Relaxed structures: IrCuAl2

In IrCuAl2, one Ir atom in 8 was replaced by Cd, Sb or Pb. All runs used one cell of 32 atoms, in which the atoms and the lattice relaxed.

Cd substituting for Ir in IrCuAl2 (Cmme), 1 in 8, relaxed in r2SCAN (VASP):
{"group": "Fmm2", "cell": {"a": 10.335, "b": 16.015, "c": 10.528}, "sites": [["Al", "4a", 0, 0, 0.2317], ["Al", "4a", 0, 0, 0.7124], ["Al", "8b", 0.25, 0.25, 0.212], ["Al", "8c", 0, 0.2472, 0.0338], ["Al", "8d", 0.2345, 0, 0.5378], ["Al", "16e", 0.1254, 0.1255, 0.376], ["Al", "16e", 0.1268, 0.1279, 0.8684], ["Cd", "4a", 0, 0, 0.9848], ["Cu", "16e", 0.1229, 0.1271, 0.6247], ["Cu", "16e", 0.1276, 0.1237, 0.1254], ["Ir", "4a", 0, 0, 0.4702], ["Ir", "8b", 0.25, 0.25, 0.4675], ["Ir", "8c", 0, 0.2466, 0.2783], ["Ir", "8d", 0.249, 0, 0.2818]]}

Cd substituting for Ir in IrCuAl2 (Cmme), 1 in 8, relaxed in PBEsol (VASP):
{"group": "Fmm2", "cell": {"a": 10.335, "b": 15.971, "c": 10.526}, "sites": [["Al", "4a", 0, 0, 0.2312], ["Al", "4a", 0, 0, 0.7118], ["Al", "8b", 0.25, 0.25, 0.2122], ["Al", "8c", 0, 0.2474, 0.034], ["Al", "8d", 0.2351, 0, 0.5375], ["Al", "16e", 0.1252, 0.1255, 0.376], ["Al", "16e", 0.1269, 0.1277, 0.8686], ["Cd", "4a", 0, 0, 0.9849], ["Cu", "16e", 0.123, 0.1271, 0.6247], ["Cu", "16e", 0.1274, 0.1238, 0.1256], ["Ir", "4a", 0, 0, 0.4703], ["Ir", "8b", 0.25, 0.25, 0.468], ["Ir", "8c", 0, 0.247, 0.2782], ["Ir", "8d", 0.249, 0, 0.2811]]}

Sb substituting for Ir in IrCuAl2 (Cmme), 1 in 8, relaxed in r2SCAN (VASP):
{"group": "Fmm2", "cell": {"a": 10.432, "b": 15.815, "c": 10.706}, "sites": [["Al", "4a", 0, 0, 0.2441], ["Al", "4a", 0, 0, 0.7144], ["Al", "8b", 0.25, 0.25, 0.2119], ["Al", "8c", 0, 0.2467, 0.0343], ["Al", "8d", 0.2332, 0, 0.5342], ["Al", "16e", 0.1252, 0.1252, 0.3766], ["Al", "16e", 0.1287, 0.1268, 0.8626], ["Cu", "16e", 0.123, 0.1271, 0.6228], ["Cu", "16e", 0.1293, 0.1242, 0.1299], ["Ir", "4a", 0, 0, 0.4758], ["Ir", "8b", 0.25, 0.25, 0.4674], ["Ir", "8c", 0, 0.2479, 0.2786], ["Ir", "8d", 0.2483, 0, 0.2744], ["Sb", "4a", 0, 0, 0.9968]]}

Sb substituting for Ir in IrCuAl2 (Cmme), 1 in 8, relaxed in PBEsol (VASP):
{"group": "Fmm2", "cell": {"a": 10.424, "b": 15.795, "c": 10.704}, "sites": [["Al", "4a", 0, 0, 0.2435], ["Al", "4a", 0, 0, 0.7134], ["Al", "8b", 0.25, 0.25, 0.2117], ["Al", "8c", 0, 0.2461, 0.0342], ["Al", "8d", 0.2333, 0, 0.5349], ["Al", "16e", 0.1252, 0.1253, 0.3768], ["Al", "16e", 0.1287, 0.1273, 0.8626], ["Cu", "16e", 0.1228, 0.1274, 0.6226], ["Cu", "16e", 0.1294, 0.1241, 0.1302], ["Ir", "4a", 0, 0, 0.4757], ["Ir", "8b", 0.25, 0.25, 0.4681], ["Ir", "8c", 0, 0.2477, 0.2776], ["Ir", "8d", 0.2488, 0, 0.2748], ["Sb", "4a", 0, 0, 0.996]]}

Pb substituting for Ir in IrCuAl2 (Cmme), 1 in 8, relaxed in r2SCAN (VASP):
{"group": "Fmm2", "cell": {"a": 10.483, "b": 15.827, "c": 10.698}, "sites": [["Al", "4a", 0, 0, 0.2441], ["Al", "4a", 0, 0, 0.7117], ["Al", "8b", 0.25, 0.25, 0.2129], ["Al", "8c", 0, 0.2469, 0.0329], ["Al", "8d", 0.2309, 0, 0.5353], ["Al", "16e", 0.1247, 0.1257, 0.377], ["Al", "16e", 0.1303, 0.1284, 0.8623], ["Cu", "16e", 0.1221, 0.1276, 0.6233], ["Cu", "16e", 0.131, 0.125, 0.1302], ["Ir", "4a", 0, 0, 0.4751], ["Ir", "8b", 0.25, 0.25, 0.4696], ["Ir", "8c", 0, 0.248, 0.2768], ["Ir", "8d", 0.2486, 0, 0.2749], ["Pb", "4a", 0, 0, 0.993]]}

Pb substituting for Ir in IrCuAl2 (Cmme), 1 in 8, relaxed in PBEsol (VASP):
{"group": "Fmm2", "cell": {"a": 10.475, "b": 15.805, "c": 10.695}, "sites": [["Al", "4a", 0, 0, 0.2432], ["Al", "4a", 0, 0, 0.7109], ["Al", "8b", 0.25, 0.25, 0.2128], ["Al", "8c", 0, 0.2464, 0.0329], ["Al", "8d", 0.2312, 0, 0.5359], ["Al", "16e", 0.1246, 0.1259, 0.3772], ["Al", "16e", 0.1303, 0.1288, 0.8623], ["Cu", "16e", 0.122, 0.1278, 0.6231], ["Cu", "16e", 0.1311, 0.1248, 0.1305], ["Ir", "4a", 0, 0, 0.4749], ["Ir", "8b", 0.25, 0.25, 0.4704], ["Ir", "8c", 0, 0.2478, 0.276], ["Ir", "8d", 0.2489, 0, 0.2753], ["Pb", "4a", 0, 0, 0.992]]}
